Relaxed structures: GeSi3O8

In GeSi3O8, every Ge atom was replaced by Ti or Sn. Each began in the structure of GeSi3O8, and the atoms and the lattice relaxed within its symmetry.

GeSi3O8 (P-4), relaxed in AM05 (VASP):
{"group": "P-4", "cell": {"a": 5.02, "c": 7.479}, "sites": [["Ge", "1d", 0.5, 0.5, 0.5], ["O", "4h", 0.1006, 0.2509, 0.12], ["O", "4h", 0.2403, 0.6184, 0.3639], ["Si", "1a", 0, 0, 0], ["Si", "2g", 0, 0.5, 0.2415]]}

TiSi3O8 (P-4), relaxed in HSE06 (our DFT code):
{"group": "P-4", "cell": {"a": 5.23, "c": 7.656}, "sites": [["O", "4h", 0.063, 0.2509, 0.1153], ["O", "4h", 0.2387, 0.5675, 0.3573], ["Si", "1a", 0, 0, 0], ["Si", "2g", 0, 0.5, 0.2324], ["Ti", "1d", 0.5, 0.5, 0.5]]}

TiSi3O8 (P-4), relaxed in r2SCAN (our DFT code):
{"group": "P-4", "cell": {"a": 5.137, "c": 7.648}, "sites": [["O", "4h", 0.0828, 0.2512, 0.115], ["O", "4h", 0.2377, 0.5892, 0.3569], ["Si", "1a", 0, 0, 0], ["Si", "2g", 0, 0.5, 0.2323], ["Ti", "1d", 0.5, 0.5, 0.5]]}

TiSi3O8 (P-4), relaxed in AM05 (VASP):
{"group": "P-4", "cell": {"a": 5.269, "c": 7.702}, "sites": [["O", "4h", 0.0613, 0.251, 0.1152], ["O", "4h", 0.2389, 0.5659, 0.3574], ["Si", "1a", 0, 0, 0], ["Si", "2g", 0, 0.5, 0.2323], ["Ti", "1d", 0.5, 0.5, 0.5]]}

SnSi3O8 (P-4), relaxed in HSE06 (our DFT code):
{"group": "P-4", "cell": {"a": 5.065, "c": 7.782}, "sites": [["O", "4h", 0.0981, 0.2518, 0.1118], ["O", "4h", 0.2307, 0.6198, 0.3467], ["Si", "1a", 0, 0, 0], ["Si", "2g", 0, 0.5, 0.227], ["Sn", "1d", 0.5, 0.5, 0.5]]}

SnSi3O8 (P-4), relaxed in PBEsol (our DFT code):
{"group": "P-4", "cell": {"a": 5.008, "c": 7.784}, "sites": [["O", "4h", 0.1107, 0.2521, 0.112], ["O", "4h", 0.2298, 0.6352, 0.3467], ["Si", "1a", 0, 0, 0], ["Si", "2g", 0, 0.5, 0.2277], ["Sn", "1d", 0.5, 0.5, 0.5]]}

SnSi3O8 (P-4), relaxed in r2SCAN (our DFT code):
{"group": "P-4", "cell": {"a": 4.982, "c": 7.788}, "sites": [["O", "4h", 0.1105, 0.2521, 0.1117], ["O", "4h", 0.2297, 0.6335, 0.3463], ["Si", "1a", 0, 0, 0], ["Si", "2g", 0, 0.5, 0.227], ["Sn", "1d", 0.5, 0.5, 0.5]]}

SnSi3O8 (P-4), relaxed in AM05 (VASP):
{"group": "P-4", "cell": {"a": 5.08, "c": 7.809}, "sites": [["O", "4h", 0.1004, 0.252, 0.1121], ["O", "4h", 0.2306, 0.625, 0.347], ["Si", "1a", 0, 0, 0], ["Si", "2g", 0, 0.5, 0.2278], ["Sn", "1d", 0.5, 0.5, 0.5]]}

TiSi3O8 (P-4), held on the lattice of GeSi3O8, relaxed in HSE06 (our DFT code):
{"group": "P-4", "cell": {"a": 5.002, "c": 7.427}, "sites": [["O", "4h", 0.1086, 0.2516, 0.1151], ["O", "4h", 0.2365, 0.6152, 0.3581], ["Si", "1a", 0, 0, 0], ["Si", "2g", 0, 0.5, 0.2331], ["Ti", "1d", 0.5, 0.5, 0.5]]}

TiSi3O8 (P-4), held on the lattice of GeSi3O8, relaxed in PBEsol (our DFT code):
{"group": "P-4", "cell": {"a": 4.957, "c": 7.423}, "sites": [["O", "4h", 0.1201, 0.2518, 0.115], ["O", "4h", 0.2363, 0.6262, 0.3584], ["Si", "1a", 0, 0, 0], ["Si", "2g", 0, 0.5, 0.2333], ["Ti", "1d", 0.5, 0.5, 0.5]]}

TiSi3O8 (P-4), held on the lattice of GeSi3O8, relaxed in r2SCAN (our DFT code):
{"group": "P-4", "cell": {"a": 4.93, "c": 7.412}, "sites": [["O", "4h", 0.1204, 0.2519, 0.1148], ["O", "4h", 0.2355, 0.6285, 0.3577], ["Si", "1a", 0, 0, 0], ["Si", "2g", 0, 0.5, 0.233], ["Ti", "1d", 0.5, 0.5, 0.5]]}

TiSi3O8 (P-4), held on the lattice of GeSi3O8, relaxed in AM05 (VASP):
{"group": "P-4", "cell": {"a": 5.019, "c": 7.48}, "sites": [["O", "4h", 0.1101, 0.2517, 0.1151], ["O", "4h", 0.2367, 0.6169, 0.3582], ["Si", "1a", 0, 0, 0], ["Si", "2g", 0, 0.5, 0.2332], ["Ti", "1d", 0.5, 0.5, 0.5]]}
